Computed properties of Zn2HgTe3 (I212121)

Zn2HgTe3 was derived from ZnTe (P3121) by replacing 33.3% of the Zn by Hg in an ordered pattern.

How was it computed?
Our DFT code relaxed the cell in r2SCAN, with our DFT code's soft PAW datasets, plane waves to 500 eV, Gaussian smearing of 0.1 eV. That geometry also served for the hybrid HSE06 (our DFT code). A copy was also relaxed with PBEsol (our DFT code) and the machine-learned potential PET-OMat-S.

Computing times, on virtual CPUs of a shared AMD EPYC server
Method | k-points | One run
r2SCAN (our DFT code) | 7×7×7 | 2.9 min on 2 CPUs
r2SCAN (VASP) | 7×7×7 | not given
PBEsol (our DFT code) | 7×7×7 | 3.7 min on 1 CPU
mBEEF (VASP) | 7×7×7 | not given
HSE06 (our DFT code) | 7×7×7 | 2.5 min on 16 CPUs
PET-OMat-S | n/a | under 1 s on 1 CPU
One run is the wall time to compute the 12-atom cell from scratch, at fixed geometry with those k-points, plus any analysis of its bands, orbitals and charges, which differs between methods.

Spin-orbit coupling is left out of the properties listed below, though the crystal holds Hg and Te. The density of states is a broadened average over interpolated bands, and can be 20% or more from the value at the Fermi level itself.

Where are the atoms?
{"space_group": "I212121 (No. 24)", "abc_angstrom": [4.448, 7.528, 19.87], "angles": [90, 90, 90], "sites": [["Zn", "4b", 0.25, 0.0051, 0], ["Hg", "4c", 0, 0.25, 0.3331], ["Zn", "4c", 0, 0.25, 0.837], ["Te", "4a", 0.3034, 0, 0.25], ["Te", "4c", 0, 0.25, 0.5757], ["Te", "4c", 0, 0.25, 0.0837]]}

What does the calculation predict?
Property | Method and value
Band gap (eV) | r2SCAN gives 0.08, HSE06 gives 0.39, PBEsol gives 0.00
Formation energy (eV/atom) | r2SCAN gives −0.299, PBEsol gives −0.200, PET-OMat-S gives −0.241
Volume per atom (Å³) | r2SCAN gives 27.72, PBEsol gives 26.82, PET-OMat-S gives 28.54
Density of states within 0.4 eV of E_F (states/eV per atom) | PBEsol gives 0.06

What is known of its stability?
At 0 K, PET-OMat-S finds a vibration that is very soft or unstable. Its r2SCAN energy of mixing from ZnTe and HgTe in the P6422 structure is +11 meV/atom.